Relaxed structures: Sr2VN3

In Sr2VN3, one V atom in 4 was replaced by Ti, Sn or Ta. All runs used one cell of 24 atoms, in which the atoms and the lattice relaxed.

Sr2VN3 (C2/c), relaxed in r2SCAN:
{"group": "C2/c", "cell": {"a": 5.704, "b": 10.984, "c": 12.295, "beta": 90.85}, "sites": [["N", "4e", 0, 0.0222, 0.25], ["N", "4e", 0, 0.4464, 0.75], ["N", "8f", 0.2208, 0.3402, 0.3666], ["N", "8f", 0.2381, 0.0894, 0.0467], ["Sr", "8f", 0.245, 0.1109, 0.4229], ["Sr", "8f", 0.2459, 0.1975, 0.8537], ["V", "8f", 0.2442, 0.498, 0.3358]]}

Sr2VN3 (C2/c), relaxed in PBEsol:
{"group": "C2/c", "cell": {"a": 5.659, "b": 10.896, "c": 12.194, "beta": 91.05}, "sites": [["N", "4e", 0, 0.0192, 0.75], ["N", "4e", 0, 0.44, 0.25], ["N", "8f", 0.212, 0.3398, 0.8673], ["N", "8f", 0.2341, 0.0897, 0.5454], ["Sr", "8f", 0.2433, 0.1108, 0.9229], ["Sr", "8f", 0.2447, 0.1983, 0.3533], ["V", "8f", 0.2421, 0.4984, 0.836]]}

Ti substituting for V in Sr2VN3 (C2/c), 1 in 4, spin-polarized, relaxed in r2SCAN:
24
Lattice="5.7348 0.0013 -0.0077 2.8686 5.5161 0.0013 -0.2042 0.0116 12.3501" pbc="T T T"
N 1.298 0.978 0.546
Sr 4.361 1.215 0.912
N 4.606 3.778 1.617
Sr 7.212 3.293 1.814
V 4.35 5.514 2.003
N 5.705 0.055 3.018
N 2.762 0.812 3.021
Ti 4.14 0.01 4.128
Sr 4.159 3.335 4.391
N 6.799 3.695 4.564
Sr 1.279 1.225 5.259
N 4.302 1.067 5.646
N 4.097 4.552 6.778
Sr 7.092 4.305 7.126
N 1.506 1.762 7.848
Sr 4.203 2.195 7.976
V 1.339 0.032 8.222
N 5.584 4.899 9.271
N 2.717 5.317 9.272
V 4.095 0.024 10.314
Sr 1.234 2.188 10.542
N 3.922 1.753 10.709
Sr 4.083 4.296 11.391
N 7.078 4.533 11.754

Ti substituting for V in Sr2VN3 (C2/c), 1 in 4, spin-polarized, relaxed in PBEsol:
24
Lattice="5.6864 0.0019 -0.0176 2.845 5.4714 -0.0062 -0.2238 0.0056 12.2469" pbc="T T T"
N 1.275 0.973 0.523
Sr 4.33 1.209 0.903
N 4.594 3.745 1.583
Sr 7.156 3.26 1.795
V 1.474 0.002 1.983
N 5.656 0.058 2.984
N 2.74 0.852 2.992
Ti 4.092 0.003 4.085
Sr 4.118 3.293 4.336
N 6.702 3.659 4.519
Sr 1.256 1.213 5.204
N 4.269 1.049 5.61
N 4.028 4.506 6.697
Sr 7.023 4.266 7.044
N 1.519 1.747 7.77
Sr 4.156 2.181 7.905
V 1.321 0.021 8.148
N 5.519 4.795 9.18
N 2.677 5.3 9.188
V 4.03 0.014 10.223
Sr 1.199 2.172 10.45
N 3.828 1.739 10.62
Sr 4.02 4.258 11.291
N 7.017 4.488 11.655

Sn substituting for V in Sr2VN3 (C2/c), 1 in 4, spin-polarized, relaxed in r2SCAN:
24
Lattice="5.7516 -0.0362 -0.0167 2.8411 5.5493 -0.0002 -0.2239 0.0198 12.3853" pbc="T T T"
N 1.296 0.947 0.507
Sr 4.402 1.169 0.883
N 4.68 3.814 1.6
Sr 7.27 3.222 1.85
V 1.497 -0.001 1.976
N 2.811 5.542 2.935
N 2.735 0.955 2.957
Sn 6.92 5.523 4.187
Sr 4.123 3.328 4.432
N 6.788 3.532 4.528
Sr 1.221 1.255 5.3
N 4.29 1.179 5.788
N 4.043 4.611 6.786
Sr 7.049 4.313 7.149
N 1.454 1.78 7.911
Sr 4.15 2.213 8.002
V 1.317 0.042 8.247
N 5.562 4.953 9.269
N 2.691 5.316 9.322
V 4.106 -0.006 10.332
Sr 1.201 2.191 10.575
N 3.962 1.732 10.737
Sr 4.071 4.301 11.4
N 7.036 4.521 11.764

Sn substituting for V in Sr2VN3 (C2/c), 1 in 4, spin-polarized, relaxed in PBEsol:
24
Lattice="5.708 -0.0435 -0.0334 2.8122 5.504 -0.0158 -0.2586 0.0038 12.2744" pbc="T T T"
N 1.275 0.941 0.48
Sr 4.374 1.166 0.879
N 4.667 3.784 1.562
Sr 7.207 3.19 1.804
V 1.485 -0.003 1.957
N 2.703 0.995 2.931
N 2.775 5.494 2.9
Sn 6.837 5.456 4.116
Sr 4.06 3.27 4.342
N 6.679 3.473 4.479
Sr 1.184 1.226 5.229
N 4.243 1.148 5.75
N 3.955 4.556 6.687
Sr 6.973 4.256 7.049
N 1.462 1.758 7.821
Sr 4.096 2.191 7.925
V 1.293 0.023 8.162
N 5.488 4.841 9.156
N 2.641 5.302 9.222
V 4.04 -0.029 10.23
Sr 1.16 2.16 10.48
N 3.861 1.704 10.638
Sr 4.004 4.254 11.295
N 6.97 4.459 11.642

Ta substituting for V in Sr2VN3 (C2/c), 1 in 4, relaxed in r2SCAN:
24
Lattice="5.7765 0.0055 -0.0263 2.8936 5.5313 0.0071 -0.2457 0.045 12.3676" pbc="T T T"
N 1.315 0.949 0.524
Sr 4.406 1.219 0.877
N 4.662 3.796 1.618
Sr 7.26 3.252 1.779
V 4.378 5.511 1.982
N 5.746 0.121 2.988
N 2.757 0.852 3.013
Ta 4.159 0.019 4.107
Sr 4.197 3.387 4.405
N 6.782 3.714 4.58
Sr 1.263 1.283 5.285
N 4.327 1.098 5.664
N 4.085 4.599 6.791
Sr 7.104 4.335 7.177
N 1.481 1.792 7.862
Sr 4.194 2.225 7.994
V 1.31 0.058 8.233
N 5.6 4.951 9.278
N 2.711 5.349 9.294
V 4.1 0.048 10.314
Sr 1.23 2.213 10.548
N 3.926 1.78 10.71
Sr 4.097 4.331 11.394
N 7.109 4.568 11.757

Ta substituting for V in Sr2VN3 (C2/c), 1 in 4, relaxed in PBEsol:
24
Lattice="5.7344 0.0031 -0.0344 2.8702 5.487 -0.0001 -0.2618 0.0381 12.2646" pbc="T T T"
N 1.286 0.944 0.506
Sr 4.383 1.211 0.865
N 4.664 3.764 1.585
Sr 7.21 3.221 1.75
V 4.353 5.472 1.958
N 5.702 0.092 2.955
N 2.73 0.902 2.984
Ta 4.111 0.015 4.066
Sr 4.148 3.345 4.355
N 6.684 3.672 4.543
Sr 1.237 1.265 5.235
N 4.304 1.082 5.624
N 4.019 4.552 6.712
Sr 7.051 4.293 7.105
N 1.504 1.775 7.784
Sr 4.152 2.21 7.925
V 1.299 0.047 8.159
N 5.545 4.847 9.188
N 2.677 5.331 9.211
V 4.047 0.037 10.224
Sr 1.201 2.197 10.452
N 3.84 1.764 10.624
Sr 4.038 4.292 11.289
N 7.06 4.521 11.66
